Crystal record: Cu2GaAl (C2/m)

Cu2GaAl was built from Zn2GaAl (C2/m) by replacing Zn by Cu.

The geometry is from r2SCAN (500 eV cutoff) under symmetry constraints. Values from the hybrid HSE06 and PBEsol follow a separate relaxation.

Computing times, on virtual CPUs of a shared AMD EPYC server
Method | k-points | One run
r2SCAN | 13×13×7 | 81 s on 1 CPU
PBEsol | 13×13×7 | 51 s on 1 CPU
r2SCAN+SOC | 13×13×7 | 85 s on 2 CPUs
HSE06 | 11×11×6 | 51 s on 4 CPUs
One run is the wall time to compute the 4-atom cell from scratch, at fixed geometry with those k-points, plus any analysis of its bands, orbitals and charges, which differs between methods.

The Fermi velocity is from interpolated bands, which at times puts it 10 to 20% too low. HSE06 tends to make a metal's bands too wide and its moments too large, so a GGA is often nearer to measurement. The density of states is a broadened average over interpolated bands, and can be 20% or more from the value at the Fermi level itself.

The crystal is monoclinic (C2/m). Its primitive cell in extended XYZ format, in Å:
4
Lattice="-1.3833 -0.7901 4.0912 1.3833 -0.7901 4.0912 0 4.7248 -0.009" pbc="T T T"
Al 0 1.572 4.087
Cu 0 3.125 2.02
Cu 0 0.019 6.154
Ga 0 0 0

Property | r2SCAN | HSE06 | PBEsol
Formation energy (eV/atom) | −0.062 | −0.084 | −0.082
Volume per atom (Å³) | 13.36 | 13.84 | 13.30
Bulk modulus (GPa) | n/a | 98 | 116
Density of states at E_F (states/eV per atom) | 0.29 | 0.24 | 0.32
Shear modulus (GPa) | n/a | 19 | n/a
Debye temperature from elasticity (K) | n/a | 239 | n/a
Highest phonon at Γ (cm⁻¹) | 303 | 280 | 300
Mean Fermi velocity (10⁵ m/s) | 9.1 | 11.0 | 8.8

It has no band gap in r2SCAN. It has none in HSE06 either. The machine-learned potential PET-OMat-S has no result, as it relaxes the parent to another structure.

At 0 K, r2SCAN finds no imaginary vibration at the zone centre.